Relaxed structures: Sc6RuP2

Films of Sc6RuP2 with (10-10) faces were cut to different thicknesses. Each has the bulk's composition, and bare surfaces. Indices refer to the conventional cell of the ordered crystal (P-62m). The in-plane lattice was held at the bulk's, and all atoms relaxed.

Sc6RuP2 (P-62m), relaxed in r2SCAN:
{"group": "P-62m", "cell": {"a": 7.193, "c": 3.864}, "sites": [["P", "2d", "1/3", "2/3", 0.5], ["Ru", "1a", 0, 0, 0], ["Sc", "3f", 0, 0.4094, 0], ["Sc", "3g", 0, 0.7491, 0.5]]}

Sc6RuP2 (P-62m), relaxed in PBEsol:
{"group": "P-62m", "cell": {"a": 7.134, "c": 3.794}, "sites": [["P", "2d", "1/3", "2/3", 0.5], ["Ru", "1a", 0, 0, 0], ["Sc", "3f", 0, 0.411, 0], ["Sc", "3g", 0, 0.7481, 0.5]]}

Sc6RuP2 (P-62m), relaxed in r2SCAN+rVV10+SOC:
{"group": "P-62m", "cell": {"a": 7.177, "c": 3.847}, "sites": [["P", "2d", "1/3", "2/3", 0.5], ["Ru", "1a", 0, 0, 0], ["Sc", "3f", 0, 0.4096, 0], ["Sc", "3g", 0, 0.7488, 0.5]]}

The (10-10) surface of Sc6RuP2 (P-62m), 6.2 Å film, relaxed in r2SCAN:
9
Lattice="3.8624 0 0 0 7.1938 0 0 0 18.079" pbc="T T F"
Sc 0 1.704 6.641
P 1.931 0.055 7.194
Sc 1.931 4.583 7.345
Sc 1.931 2.026 9.039
Ru 0 3.875 9.039
Sc 0 6.593 9.039
Sc 1.931 4.583 10.734
P 1.931 0.055 10.885
Sc 0 1.704 11.438

The (10-10) surface of Sc6RuP2 (P-62m), 6.2 Å film, relaxed in PBEsol:
9
Lattice="3.7936 0 0 0 7.1343 0 0 0 18.079" pbc="T T F"
Sc 0 1.695 6.658
P 1.897 0.052 7.217
Sc 1.897 4.551 7.351
Sc 1.897 1.999 9.039
Ru 0 3.835 9.039
Sc 0 6.541 9.039
Sc 1.897 4.551 10.728
P 1.897 0.052 10.862
Sc 0 1.695 11.421

The (10-10) surface of Sc6RuP2 (P-62m), 6.2 Å film, relaxed in r2SCAN+rVV10+SOC:
9
Lattice="3.8474 0 0 0 7.177 0 0 0 18.079" pbc="T T F"
Sc 0 1.705 6.637
P 1.924 0.054 7.197
Sc 1.924 4.572 7.339
Sc 1.924 2.018 9.039
Ru 0 3.863 9.039
Sc 0 6.577 9.039
Sc 1.924 4.572 10.74
P 1.924 0.054 10.882
Sc 0 1.705 11.442

The (10-10) surface of Sc6RuP2 (P-62m), 12.4 Å film, relaxed in r2SCAN:
18
Lattice="3.8624 0 0 0 7.1938 0 0 0 24.2554" pbc="T T F"
Sc 0 1.708 6.686
Sc 1.931 4.594 7.214
P 1.931 0.034 7.259
Ru 0 3.66 8.683
Sc 1.931 1.899 9.105
Sc 0 6.567 9.093
Sc 1.931 4.512 10.489
P 1.931 0.027 11.14
Sc 0 2.177 11.608
Sc 0 5.774 12.647
P 1.931 3.624 13.116
Sc 1.931 0.916 13.766
Sc 1.931 5.496 15.15
Sc 0 2.97 15.162
Ru 0 0.063 15.572
Sc 1.931 0.997 17.041
P 1.931 3.631 16.996
Sc 0 5.305 17.57

The (10-10) surface of Sc6RuP2 (P-62m), 12.4 Å film, relaxed in PBEsol:
18
Lattice="3.7936 0 0 0 7.1343 0 0 0 24.2554" pbc="T T F"
Sc 0 1.697 6.73
P 1.897 0.032 7.312
Sc 1.897 4.558 7.251
Ru 0 3.638 8.73
Sc 1.897 1.879 9.136
Sc 0 6.516 9.12
Sc 1.897 4.482 10.507
P 1.897 0.028 11.154
Sc 0 2.141 11.624
Sc 0 5.708 12.631
P 1.897 3.595 13.101
Sc 1.897 0.915 13.748
Sc 0 2.949 15.135
Sc 1.897 5.446 15.119
Ru 0 0.071 15.525
P 1.897 3.599 16.944
Sc 1.897 0.991 17.004
Sc 0 5.264 17.525

The (10-10) surface of Sc6RuP2 (P-62m), 12.4 Å film, relaxed in r2SCAN+rVV10+SOC:
18
Lattice="3.8474 0 0 0 7.177 0 0 0 24.2554" pbc="T T F"
Sc 0 1.708 6.687
Sc 1.924 4.581 7.219
P 1.924 0.033 7.267
Ru 0 3.653 8.698
Sc 1.924 1.893 9.112
Sc 0 6.553 9.101
Sc 1.924 4.502 10.495
P 1.924 0.027 11.141
Sc 0 2.169 11.609
Sc 0 5.757 12.646
P 1.924 3.616 13.114
Sc 1.924 0.913 13.761
Sc 1.924 5.481 15.143
Sc 0 2.964 15.154
Ru 0 0.065 15.557
Sc 1.924 0.993 17.037
P 1.924 3.622 16.988
Sc 0 5.296 17.569

The (10-10) surface of Sc6RuP2 (P-62m), 18.5 Å film, relaxed in r2SCAN:
27
Lattice="3.8624 0 0 0 7.1938 0 0 0 30.4318" pbc="T T F"
Sc 0 1.69 6.656
P 1.931 0.014 7.228
Sc 1.931 4.576 7.177
Ru 0 3.616 8.622
Sc 1.931 1.87 9.091
Sc 0 6.538 9.064
Sc 1.931 4.492 10.438
P 1.931 7.178 11.101
Sc 0 2.198 11.582
Sc 0 5.743 12.66
P 1.931 3.661 13.107
Sc 1.931 0.965 13.659
Ru 0 0.022 15.216
Sc 0 2.994 15.216
Sc 1.931 5.421 15.216
Sc 1.931 0.965 16.773
P 1.931 3.661 17.325
Sc 0 5.743 17.772
Sc 0 2.198 18.85
P 1.931 7.178 19.33
Sc 1.931 4.492 19.993
Sc 1.931 1.87 21.341
Sc 0 6.538 21.368
Ru 0 3.616 21.81
P 1.931 0.014 23.204
Sc 1.931 4.576 23.255
Sc 0 1.69 23.776

The (10-10) surface of Sc6RuP2 (P-62m), 18.5 Å film, relaxed in PBEsol:
27
Lattice="3.7936 0 0 0 7.1343 0 0 0 30.4318" pbc="T T F"
Sc 0 1.684 6.73
Sc 1.897 4.543 7.245
P 1.897 0.015 7.307
Ru 0 3.603 8.71
Sc 1.897 1.851 9.148
Sc 0 6.49 9.117
Sc 1.897 4.462 10.493
P 1.897 7.123 11.135
Sc 0 2.154 11.624
Sc 0 5.687 12.675
P 1.897 3.622 13.127
Sc 1.897 0.95 13.663
Ru 0 0.032 15.216
Sc 0 2.976 15.216
Sc 1.897 5.371 15.216
Sc 1.897 0.95 16.769
P 1.897 3.622 17.305
Sc 0 5.687 17.756
Sc 0 2.154 18.808
P 1.897 7.123 19.297
Sc 1.897 4.462 19.939
Sc 1.897 1.851 21.284
Sc 0 6.49 21.315
Ru 0 3.603 21.722
P 1.897 0.015 23.125
Sc 1.897 4.543 23.187
Sc 0 1.684 23.702

The (10-10) surface of Sc6RuP2 (P-62m), 18.5 Å film, relaxed in r2SCAN+rVV10+SOC:
27
Lattice="3.8474 0 0 0 7.177 0 0 0 30.4318" pbc="T T F"
Sc 0 1.689 6.664
P 1.924 0.014 7.243
Sc 1.924 4.564 7.189
Ru 0 3.611 8.647
Sc 1.924 1.864 9.104
Sc 0 6.526 9.078
Sc 1.924 4.481 10.451
P 1.924 7.162 11.111
Sc 0 2.19 11.591
Sc 0 5.728 12.664
P 1.924 3.652 13.111
Sc 1.924 0.964 13.662
Ru 0 0.018 15.216
Sc 0 2.988 15.216
Sc 1.924 5.403 15.216
Sc 1.924 0.964 16.77
P 1.924 3.652 17.321
Sc 0 5.728 17.767
Sc 0 2.19 18.841
P 1.924 7.162 19.321
Sc 1.924 4.481 19.981
Sc 1.924 1.864 21.327
Sc 0 6.526 21.353
Ru 0 3.611 21.785
P 1.924 0.014 23.189
Sc 1.924 4.564 23.243
Sc 0 1.689 23.768
